Computed properties of Ca6Al2O (Fm-3m)

This crystal was derived from Ca6In2O (Fm-3m) by replacing In by Al.

How was it computed?
Structure relaxed by r2SCAN in a DFT program. Relaxed separately: the hybrid HSE06, PBEsol and the machine-learned potential SevenNet-l3i5.

Computing times, on virtual CPUs of a shared Intel Xeon server
Method | k-points | One run
r2SCAN | 6×6×6 | 56 s on 1 CPU
PBEsol | 6×6×6 | 26 s on 1 CPU
r2SCAN+D3(BJ)-ATM | 6×6×6 | 18 s on 1 CPU
HISS | 6×6×6 | 50 s on 6 CPUs
HSE06 | 6×6×6 | 46 s on 6 CPUs
SevenNet-l3i5 | n/a | under 1 s on 1 CPU
One run is the wall time to compute the 9-atom cell from scratch, at fixed geometry with those k-points, plus any analysis of its bands, orbitals and charges, which differs between methods.

A machine-learned potential finds that this structure, once disturbed, distorts and gains at least 5 meV per atom. HSE06 tends to make a metal's bands too wide and its moments too large, so a GGA is often nearer to measurement. The density of states is a broadened average over interpolated bands, and can be 20% or more from the value at the Fermi level itself.

What does the calculation predict?
Property | r2SCAN | HSE06 | PBEsol | SevenNet-l3i5
Formation energy (eV/atom) | −0.799 | −0.716 | −0.748 | −0.732
Volume per atom (Å³) | 26.67 | 26.99 | 25.87 | 26.14
Bulk modulus (GPa) | n/a | n/a | n/a | 32
Density of states at E_F (states/eV per atom) | 1.01 | 0.88 | 1.08 | n/a
Highest phonon at Γ (cm⁻¹) | n/a | n/a | 306 | 269

It has no band gap in r2SCAN, and the states at the Fermi level are mainly Al p and Ca d. It has none in HISS or HSE06 either.

What is known of its stability?
At 0 K, r2SCAN finds almost no stiffness against one strain.

Where are the atoms?
data_Ca6Al2O
_symmetry_space_group_name_H-M 'Fm-3m'
_symmetry_Int_Tables_number 225
_cell_length_a 9.865
_cell_length_b 9.865
_cell_length_c 9.865
_cell_angle_alpha 90
_cell_angle_beta 90
_cell_angle_gamma 90
loop_
_atom_site_label
_atom_site_fract_x
_atom_site_fract_y
_atom_site_fract_z
O1 0 0 0
Ca1 0 0 0.2426
Al1 0.25 0.25 0.25